Relaxed structures: IrCr2BiO8

In IrCr2BiO8, every Bi atom was replaced by P, As or Sb. Each began in the structure of IrCr2BiO8, and the atoms and the lattice relaxed within its symmetry.

IrCr2SbO8 (Cmmm), held on the lattice of IrCr2BiO8, spin-polarized, relaxed in r2SCAN (VASP) (doubtful):
{"group": "Cmmm", "cell": {"a": 6.466, "b": 6.501, "c": 6.297}, "sites": [["Cr", "4l", 0, 0.5, 0.254], ["Ir", "2d", 0, 0, 0.5], ["O", "4g", 0.1913, 0.5, 0], ["O", "4h", 0.1948, 0.5, 0.5], ["O", "8n", 0, 0.1946, 0.2518], ["Sb", "2a", 0, 0, 0]]}
